Relaxed structures: Al4Te2SeS

In Al4Te2SeS, one Al atom in 16 (site 2 of 4) was replaced by Zn, Ge or Sn. All runs used one cell of 32 atoms, in which the atoms and the lattice relaxed.

Zn substituting for Al (site 2 of 4) in Al4Te2SeS (P3m1), 1 in 16, spin-polarized, relaxed in PBE+D3(BJ) (VASP):
{"group": "P3m1", "cell": {"a": 7.751, "c": 16.067}, "sites": [["Al", "1a", 0, 0, 0.5815], ["Al", "1c", "2/3", "1/3", 0.0785], ["Al", "1c", "2/3", "1/3", 0.9199], ["Al", "3d", 0.0029, 0.5015, 0.5821], ["Al", "3d", 0.0084, 0.5042, 0.4223], ["Al", "3d", 0.1668, 0.3336, 0.9198], ["Al", "3d", 0.167, 0.334, 0.0784], ["S", "1c", "2/3", "1/3", 0.6369], ["S", "3d", 0.167, 0.3341, 0.6404], ["Se", "1c", "2/3", "1/3", 0.361], ["Se", "3d", 0.1668, 0.3337, 0.3574], ["Te", "1b", "1/3", "2/3", 0.164], ["Te", "1b", "1/3", "2/3", 0.8342], ["Te", "3d", 0.333, 0.1665, 0.1635], ["Te", "3d", 0.3334, 0.1667, 0.8345], ["Zn", "1a", 0, 0, 0.4289]]}

Ge substituting for Al (site 2 of 4) in Al4Te2SeS (P3m1), 1 in 16, spin-polarized, relaxed in PBE+D3(BJ) (VASP):
{"group": "P3m1", "cell": {"a": 7.738, "c": 16.35}, "sites": [["Al", "1a", 0, 0, 0.5876], ["Al", "1c", "2/3", "1/3", 0.0756], ["Al", "1c", "2/3", "1/3", 0.92], ["Al", "3d", 0.1682, 0.3364, 0.9199], ["Al", "3d", 0.1682, 0.3364, 0.0757], ["Al", "3d", 0.5034, 0.0068, 0.4275], ["Al", "3d", 0.5047, 0.0094, 0.5826], ["Ge", "1a", 0, 0, 0.431], ["S", "1c", "2/3", "1/3", 0.6427], ["S", "3d", 0.1657, 0.3314, 0.6349], ["Se", "1c", "2/3", "1/3", 0.3556], ["Se", "3d", 0.1688, 0.3377, 0.361], ["Te", "1b", "1/3", "2/3", 0.1628], ["Te", "1b", "1/3", "2/3", 0.8331], ["Te", "3d", 0.3325, 0.1662, 0.1595], ["Te", "3d", 0.3326, 0.1663, 0.8361]]}

Sn substituting for Al (site 2 of 4) in Al4Te2SeS (P3m1), 1 in 16, spin-polarized, relaxed in PBE+D3(BJ) (VASP):
{"group": "P3m1", "cell": {"a": 7.765, "c": 16.402}, "sites": [["Al", "1a", 0, 0, 0.602], ["Al", "1c", "2/3", "1/3", 0.0749], ["Al", "1c", "2/3", "1/3", 0.9196], ["Al", "3d", 0.1662, 0.3324, 0.0747], ["Al", "3d", 0.1666, 0.3331, 0.9195], ["Al", "3d", 0.5009, 0.0018, 0.4269], ["Al", "3d", 0.5019, 0.0037, 0.5822], ["S", "1c", "2/3", "1/3", 0.6383], ["S", "3d", 0.1685, 0.3371, 0.6382], ["Se", "1c", "2/3", "1/3", 0.3584], ["Se", "3d", 0.1736, 0.3472, 0.3564], ["Sn", "1a", 0, 0, 0.436], ["Te", "1b", "1/3", "2/3", 0.1582], ["Te", "1b", "1/3", "2/3", 0.8358], ["Te", "3d", 0.3333, 0.1667, 0.159], ["Te", "3d", 0.3334, 0.1667, 0.8355]]}
